Relaxed structures: SrMoO4

In SrMoO4, one Sr atom in 8 was replaced by K or Ba. All runs used one cell of 48 atoms, in which the atoms and the lattice relaxed.

SrMoO4 (I41/a), relaxed in r2SCAN+D3(BJ):
{"group": "I4_1/a", "origin": 2, "cell": {"a": 5.391, "c": 11.915}, "sites": [["Mo", "4a", 0, 0.25, 0.125], ["O", "16f", 0.1396, 0.4863, 0.207], ["Sr", "4b", 0, 0.25, 0.625]]}

K substituting for Sr in SrMoO4 (I41/a), 1 in 8, spin-polarized, relaxed in r2SCAN:
{"group": "I-4", "cell": {"a": 7.68, "c": 24.043}, "sites": [["K", "2d", 0, 0.5, 0.75], ["Mo", "4e", 0, 0, 0.2496], ["Mo", "4f", 0, 0.5, 0.0008], ["Mo", "8g", 0.2459, 0.7461, 0.3772], ["O", "8g", 0.0472, 0.6857, 0.5404], ["O", "8g", 0.0474, 0.6878, 0.0412], ["O", "8g", 0.0501, 0.1792, 0.7931], ["O", "8g", 0.0522, 0.1881, 0.29], ["O", "8g", 0.0588, 0.794, 0.4183], ["O", "8g", 0.0614, 0.3037, 0.1645], ["O", "8g", 0.0635, 0.7998, 0.9167], ["O", "8g", 0.0679, 0.2879, 0.663], ["Sr", "2a", 0, 0, 0], ["Sr", "2b", 0, 0, 0.5], ["Sr", "2c", 0, 0.5, 0.25], ["Sr", "8g", 0.2469, 0.7475, 0.6254]]}

K substituting for Sr in SrMoO4 (I41/a), 1 in 8, spin-polarized, relaxed in PBEsol:
{"group": "I-4", "cell": {"a": 7.639, "c": 23.885}, "sites": [["K", "2d", 0, 0.5, 0.75], ["Mo", "4e", 0, 0, 0.2496], ["Mo", "4f", 0, 0.5, 0.001], ["Mo", "8g", 0.2457, 0.7459, 0.3775], ["O", "8g", 0.0464, 0.6867, 0.5407], ["O", "8g", 0.0466, 0.6893, 0.0417], ["O", "8g", 0.0499, 0.1802, 0.7935], ["O", "8g", 0.0521, 0.1894, 0.2903], ["O", "8g", 0.0572, 0.7932, 0.419], ["O", "8g", 0.0604, 0.3036, 0.1646], ["O", "8g", 0.0619, 0.7993, 0.9172], ["O", "8g", 0.0669, 0.2867, 0.663], ["Sr", "2a", 0, 0, 0], ["Sr", "2b", 0, 0, 0.5], ["Sr", "2c", 0, 0.5, 0.25], ["Sr", "8g", 0.247, 0.7476, 0.6254]]}

K substituting for Sr in SrMoO4 (I41/a), 1 in 8, spin-polarized, relaxed in r2SCAN+D3(BJ):
{"group": "I-4", "cell": {"a": 7.649, "c": 23.892}, "sites": [["K", "2d", 0, 0.5, 0.75], ["Mo", "4e", 0, 0, 0.2497], ["Mo", "4f", 0, 0.5, 0.0009], ["Mo", "8g", 0.2461, 0.7462, 0.3771], ["O", "8g", 0.0464, 0.6865, 0.5406], ["O", "8g", 0.0466, 0.6887, 0.0415], ["O", "8g", 0.0489, 0.1802, 0.7932], ["O", "8g", 0.0512, 0.1891, 0.2903], ["O", "8g", 0.0581, 0.7934, 0.4184], ["O", "8g", 0.0603, 0.3027, 0.1648], ["O", "8g", 0.0626, 0.7987, 0.9169], ["O", "8g", 0.0671, 0.2871, 0.6634], ["Sr", "2a", 0, 0, 0], ["Sr", "2b", 0, 0, 0.5], ["Sr", "2c", 0, 0.5, 0.25], ["Sr", "8g", 0.2469, 0.7475, 0.6253]]}

Ba substituting for Sr in SrMoO4 (I41/a), 1 in 8, relaxed in r2SCAN:
{"group": "I-4", "cell": {"a": 7.692, "c": 24.163}, "sites": [["Ba", "2d", 0, 0.5, 0.75], ["Mo", "4e", 0, 0, 0.2488], ["Mo", "4f", 0, 0.5, 0.5], ["Mo", "8g", 0.247, 0.7478, 0.3778], ["O", "8g", 0.0473, 0.6871, 0.0404], ["O", "8g", 0.0475, 0.686, 0.5407], ["O", "8g", 0.0544, 0.1808, 0.793], ["O", "8g", 0.0562, 0.1853, 0.2889], ["O", "8g", 0.0601, 0.7962, 0.4182], ["O", "8g", 0.0631, 0.801, 0.9166], ["O", "8g", 0.0653, 0.2915, 0.6624], ["O", "8g", 0.0654, 0.3046, 0.1639], ["Sr", "2a", 0, 0, 0], ["Sr", "2b", 0, 0, 0.5], ["Sr", "2c", 0, 0.5, 0.25], ["Sr", "8g", 0.2485, 0.2511, 0.3761]]}

Ba substituting for Sr in SrMoO4 (I41/a), 1 in 8, relaxed in PBEsol:
{"group": "I-4", "cell": {"a": 7.647, "c": 23.988}, "sites": [["Ba", "2d", 0, 0.5, 0.75], ["Mo", "4e", 0, 0, 0.2489], ["Mo", "4f", 0, 0.5, 0.0001], ["Mo", "8g", 0.2472, 0.7478, 0.3778], ["O", "8g", 0.0467, 0.6886, 0.0408], ["O", "8g", 0.0469, 0.6873, 0.5411], ["O", "8g", 0.0538, 0.1824, 0.7932], ["O", "8g", 0.0557, 0.1868, 0.2893], ["O", "8g", 0.0587, 0.7958, 0.4185], ["O", "8g", 0.0615, 0.8005, 0.9169], ["O", "8g", 0.064, 0.2911, 0.6628], ["O", "8g", 0.0641, 0.3041, 0.1642], ["Sr", "2a", 0, 0, 0], ["Sr", "2b", 0, 0, 0.5], ["Sr", "2c", 0, 0.5, 0.25], ["Sr", "8g", 0.2485, 0.2511, 0.3761]]}

Ba substituting for Sr in SrMoO4 (I41/a), 1 in 8, relaxed in r2SCAN+D3(BJ):
{"group": "I-4", "cell": {"a": 7.662, "c": 24.021}, "sites": [["Ba", "2d", 0, 0.5, 0.75], ["Mo", "4e", 0, 0, 0.2489], ["Mo", "4f", 0, 0.5, 0], ["Mo", "8g", 0.247, 0.7477, 0.3778], ["O", "8g", 0.0464, 0.688, 0.0406], ["O", "8g", 0.0465, 0.6868, 0.541], ["O", "8g", 0.0535, 0.1814, 0.7932], ["O", "8g", 0.0556, 0.1863, 0.2891], ["O", "8g", 0.0592, 0.7953, 0.4185], ["O", "8g", 0.062, 0.8001, 0.9168], ["O", "8g", 0.0645, 0.304, 0.1641], ["O", "8g", 0.0647, 0.2904, 0.6626], ["Sr", "2a", 0, 0, 0], ["Sr", "2b", 0, 0, 0.5], ["Sr", "2c", 0, 0.5, 0.25], ["Sr", "8g", 0.2485, 0.2511, 0.3761]]}
